Relaxed structures: Ta2W3N5

Hydrostatic pressure was applied to Ta2W3N5. The atoms and the lattice relaxed at each pressure.

Ta2W3N5 (Amm2), at 2.5 GPa, relaxed in r2SCAN (VASP):
{"group": "Amm2", "cell": {"a": 2.883, "b": 2.883, "c": 25.035}, "sites": [["N", "2a", 0, 0, 0.1333], ["N", "2a", 0, 0, 0.3332], ["N", "2a", 0, 0, 0.5341], ["N", "2a", 0, 0, 0.7315], ["N", "2a", 0, 0, 0.9346], ["Ta", "2b", 0.5, 0, 0.4012], ["Ta", "2b", 0.5, 0, 0.7987], ["W", "2b", 0.5, 0, 0.0019], ["W", "2b", 0.5, 0, 0.1987], ["W", "2b", 0.5, 0, 0.5996]]}

Ta2W3N5 (Amm2), at 2.5 GPa, relaxed in PBEsol (VASP):
{"group": "Amm2", "cell": {"a": 2.866, "b": 2.869, "c": 24.918}, "sites": [["N", "2a", 0, 0, 0.1332], ["N", "2a", 0, 0, 0.3333], ["N", "2a", 0, 0, 0.5341], ["N", "2a", 0, 0, 0.7315], ["N", "2a", 0, 0, 0.9347], ["Ta", "2b", 0.5, 0, 0.4012], ["Ta", "2b", 0.5, 0, 0.7987], ["W", "2b", 0.5, 0, 0.0017], ["W", "2b", 0.5, 0, 0.1986], ["W", "2b", 0.5, 0, 0.5997]]}

Ta2W3N5 (Amm2), at 5 GPa, relaxed in r2SCAN (VASP):
{"group": "Amm2", "cell": {"a": 2.877, "b": 2.876, "c": 24.979}, "sites": [["N", "2a", 0, 0, 0.1333], ["N", "2a", 0, 0, 0.3332], ["N", "2a", 0, 0, 0.5341], ["N", "2a", 0, 0, 0.7315], ["N", "2a", 0, 0, 0.9347], ["Ta", "2b", 0.5, 0, 0.4012], ["Ta", "2b", 0.5, 0, 0.7987], ["W", "2b", 0.5, 0, 0.0018], ["W", "2b", 0.5, 0, 0.1987], ["W", "2b", 0.5, 0, 0.5996]]}

Ta2W3N5 (Amm2), at 5 GPa, relaxed in PBEsol (VASP):
{"group": "Amm2", "cell": {"a": 2.861, "b": 2.863, "c": 24.863}, "sites": [["N", "2a", 0, 0, 0.1332], ["N", "2a", 0, 0, 0.3333], ["N", "2a", 0, 0, 0.5341], ["N", "2a", 0, 0, 0.7315], ["N", "2a", 0, 0, 0.9347], ["Ta", "2b", 0.5, 0, 0.4012], ["Ta", "2b", 0.5, 0, 0.7987], ["W", "2b", 0.5, 0, 0.0017], ["W", "2b", 0.5, 0, 0.1986], ["W", "2b", 0.5, 0, 0.5997]]}

Ta2W3N5 (Amm2), at 10 GPa, relaxed in r2SCAN (VASP):
{"group": "Amm2", "cell": {"a": 2.868, "b": 2.864, "c": 24.87}, "sites": [["N", "2a", 0, 0, 0.1332], ["N", "2a", 0, 0, 0.3332], ["N", "2a", 0, 0, 0.5341], ["N", "2a", 0, 0, 0.7315], ["N", "2a", 0, 0, 0.9347], ["Ta", "2b", 0.5, 0, 0.4012], ["Ta", "2b", 0.5, 0, 0.7987], ["W", "2b", 0.5, 0, 0.0018], ["W", "2b", 0.5, 0, 0.1987], ["W", "2b", 0.5, 0, 0.5997]]}

Ta2W3N5 (Amm2), at 10 GPa, relaxed in PBEsol (VASP):
{"group": "Amm2", "cell": {"a": 2.852, "b": 2.851, "c": 24.756}, "sites": [["N", "2a", 0, 0, 0.1332], ["N", "2a", 0, 0, 0.3333], ["N", "2a", 0, 0, 0.534], ["N", "2a", 0, 0, 0.7315], ["N", "2a", 0, 0, 0.9348], ["Ta", "2b", 0.5, 0, 0.4012], ["Ta", "2b", 0.5, 0, 0.7987], ["W", "2b", 0.5, 0, 0.0017], ["W", "2b", 0.5, 0, 0.1986], ["W", "2b", 0.5, 0, 0.5997]]}
